Crystal record: KTl2Mn2F7 (I4/mmm)

The starting structure is that of K3Zn2F7 (I4/mmm), with Zn replaced by Mn, and the K on one of its sites replaced by Tl.

Method
VASP relaxed the atoms and the lattice in PBE+U, with PBE PAW potentials (F, K_sv, Mn_pv, Tl_d), a 520 eV cutoff, Gaussian smearing of 0.05 eV, U = 3.9 eV on Mn d and 4×4×4 k-points along the computed cell's own vectors. r2SCAN was run once at that geometry, with no U, from the same starting spins. The spins are collinear and spin–orbit coupling is left out, so no moment has an orbital part. An atom's moment is the part within a sphere round it, so the atoms' moments needn't add up to the cell's. In a test, such moments on V to Ni lay typically 0.2 to 0.4 μB from measured ordered moments. In a test, a search of spin orders like the one below ended with antiparallel spins for three in four known antiferromagnets, and with parallel ones for seven in eight ferromagnets.

Computing times, on virtual CPUs of a shared server
Method | k-points | Work | Runs | Total CPU time
PBE+U (VASP) | 4×4×4 | 1 cell of 24 atoms, relaxed | 8 | 7.8 h
r2SCAN (VASP) | 4×4×4 | 1 cell of 24 atoms, fixed geometry | 1 | 3.3 h
A total includes any relaxation, mostly from another method's geometry, and further runs for band edges, spin states, other properties or references, whose cells and meshes can differ.

The PBE+U formation energy is against the pure elements, each relaxed by the same method but with no U on Mn. It includes the fitted corrections of Wang et al. (2021) that the Materials Project uses: −0.462 eV for each F and −1.668 eV for each Mn. In a test on known compounds, such values lay typically 0.05 eV per atom from measured enthalpies, and over 0.18 in one case of ten. It doesn't show whether the crystal is stable against other compounds.

Structure
The crystal is tetragonal (I4/mmm). Its 24-atom cell in JSON:
{"lattice_angstrom": [[4.2775, 4.2775, 0.0], [-4.2775, 4.2775, 0.0], [-2.1388, 2.1388, 11.2655]], "species": ["F", "F", "F", "F", "F", "F", "F", "F", "F", "F", "F", "F", "F", "F", "K", "K", "Mn", "Mn", "Mn", "Mn", "Tl", "Tl", "Tl", "Tl"], "fractional": [[0.0, 0.0, 0.0], [0.25, 0.8422, 0.8156], [0.75, 0.8422, 0.8156], [0.75, 0.1578, 0.1844], [0.25, 0.1578, 0.1844], [0.5, 0.3104, 0.3792], [0.5, 0.6896, 0.6208], [0.5, 0.5, 0.0], [0.75, 0.3422, 0.8156], [0.25, 0.3422, 0.8156], [0.25, 0.6578, 0.1844], [0.75, 0.6578, 0.1844], [0.0, 0.8104, 0.3792], [0.0, 0.1896, 0.6208], [0.5, 0.0, 0.0], [0.0, 0.5, 0.0], [0.5, 0.4052, 0.1895], [0.5, 0.5948, 0.8105], [0.0, 0.9052, 0.1895], [0.0, 0.0948, 0.8105], [0.5, 0.1865, 0.627], [0.5, 0.8135, 0.373], [0.0, 0.6865, 0.627], [0.0, 0.3135, 0.373]]}

Spin moments in μB, in the same order of atoms:
PBE+U: 0.00 0.00 0.00 0.00 0.00 0.02 −0.02 0.00 0.00 0.00 0.00 0.00 −0.02 0.02 0.00 0.00 4.65 −4.65 −4.65 4.65 0.00 0.00 0.00 0.00
r2SCAN: 0.00 0.00 0.00 0.00 0.00 0.03 −0.03 0.00 0.00 0.00 0.00 0.00 −0.03 0.03 0.00 0.00 4.59 −4.59 −4.59 4.59 0.00 0.00 0.00 0.00

Results
Property | Method and value
Net spin moment of the 24-atom cell | PBE+U gives 0.00 μB, r2SCAN gives 0.00 μB
Formation energy | PBE+U gives −2.679 eV/atom
Volume | PBE+U gives 17.18 Å³ per atom

In PBE+U the state given has antiparallel spins that cancel, and a gap at the computed k-points. Its spins started with sizes of 5 μB on Mn. The cell was doubled to hold this order. The crystal was first relaxed from a start with parallel spins, and two other patterns of signs were then tried at that geometry. The lower lay 17 meV per atom of Mn below the first state, so it was relaxed in its turn and is the one given. The first had parallel spins, with a net moment of 20.00 μB for this cell. An order that wasn't tried may lie lower. The relaxation kept the symmetry of the atoms and their starting spins. Any distortions of under 0.02 Å were then averaged out.